Monoclinic Pd6CoNi2Sn3 from first principles

This crystal was modelled from Pd2NiSn (Fmmm) by replacing 33.3% of the Ni by Ag in an ordered pattern, then replacing Ag by Co.

We optimised the atoms and lattice with plane-wave r2SCAN in VASP, keeping the symmetry. For comparison we relaxed it with PBEsol (VASP) and the machine-learned potential MACE-MPA-0.

Computing times, on virtual CPUs of a shared Intel Xeon server
Method | k-points | One run
r2SCAN (VASP) | 6×6×5 | 36 min on 16 CPUs
PBEsol (VASP) | 6×6×5 | 3 min on 8 CPUs
MACE-MPA-0 | n/a | under 1 s on 1 CPU
One run is the wall time to compute the 12-atom cell from scratch, at fixed geometry with those k-points, plus any analysis of its bands, orbitals and charges, which differs between methods.

r2SCAN tends to overstate a metal's moments. The density of states is a broadened average over interpolated bands, and can be 20% or more from the value at the Fermi level itself. The spins were started parallel, and another order may lie lower.

{"space_group": "C2/m (No. 12)", "abc_angstrom": [9.573, 5.592, 6.804], "angles": [90, 90.95, 90], "sites": [["Co", "2d", 0, 0.5, 0.5], ["Ni", "4i", 0.1689, 0, 0.1668], ["Pd", "4f", 0.25, 0.25, 0.5], ["Pd", "8j", 0.4216, 0.2496, 0.1692], ["Sn", "2c", 0, 0, 0.5], ["Sn", "4i", 0.6737, 0, 0.1587]]}

At 0 K, MACE-MPA-0 finds no imaginary vibration at the zone centre.

Formation energy (eV/atom): r2SCAN gives −0.305, PBEsol gives −0.348, MACE-MPA-0 gives −0.307
Spin moment per atom (μB): r2SCAN gives 0.14, PBEsol gives 0.11
Volume per atom (Å³): r2SCAN gives 15.18, PBEsol gives 14.71, MACE-MPA-0 gives 15.50
Bulk modulus (GPa): MACE-MPA-0 gives 142
Density of states within 0.4 eV of E_F (states/eV per atom): r2SCAN gives 0.41, PBEsol gives 0.70

It has no band gap in r2SCAN, and the states at the Fermi level are mainly Pd d and Ni d.